Relaxed structures: TiSTe

A uniaxial stress strained a sheet of TiSTe in its plane, at right angles to a shortest lattice vector. Positive strain is tensile. The atoms and the rest of the lattice relaxed, so that the only stress is the imposed one.

A sheet of TiSTe, -1.5% uniaxial strain in its plane, at right angles to a shortest lattice vector, relaxed in PBEsol (VASP):
6
Lattice="5.9957 0 0 0 3.4204 0 0 0 16.684" pbc="T T F"
Te 1.997 0 6.45
S 4.979 1.71 6.994
Ti 0 0 8.342
Ti 2.998 1.71 8.342
S 1.017 1.71 9.69
Te 3.998 0 10.234

A sheet of TiSTe, -0.75% uniaxial strain in its plane, at right angles to a shortest lattice vector, relaxed in PBEsol (VASP):
6
Lattice="6.0414 0 0 0 3.4164 0 0 0 16.684" pbc="T T F"
Te 2.009 0 6.453
S 5.012 1.708 7.001
Ti 0 0 8.342
Ti 3.021 1.708 8.342
S 1.029 1.708 9.683
Te 4.032 0 10.231

A sheet of TiSTe, +0.75% uniaxial strain in its plane, at right angles to a shortest lattice vector, relaxed in PBEsol (VASP):
6
Lattice="6.1327 0 0 0 3.4084 0 0 0 16.684" pbc="T T F"
Te 2.033 0 6.46
S 5.08 1.704 7.015
Ti 0 0 8.342
Ti 3.066 1.704 8.342
S 1.053 1.704 9.669
Te 4.099 0 10.224

A sheet of TiSTe, +1.5% uniaxial strain in its plane, at right angles to a shortest lattice vector, relaxed in PBEsol (VASP):
6
Lattice="6.1783 0 0 0 3.4048 0 0 0 16.684" pbc="T T F"
Te 2.046 0 6.464
S 5.114 1.702 7.021
Ti 0 0 8.342
Ti 3.089 1.702 8.342
S 1.065 1.702 9.663
Te 4.133 0 10.22

A sheet of TiSTe, +1.5% uniaxial strain in its plane, at right angles to a shortest lattice vector, other dimensions held, relaxed in PBEsol (VASP):
6
Lattice="6.1783 0 0 0 3.4124 0 0 0 16.684" pbc="T T F"
Te 2.047 0 6.466
S 5.115 1.706 7.023
Ti 0 0 8.342
Ti 3.089 1.706 8.342
S 1.064 1.706 9.661
Te 4.131 0 10.218
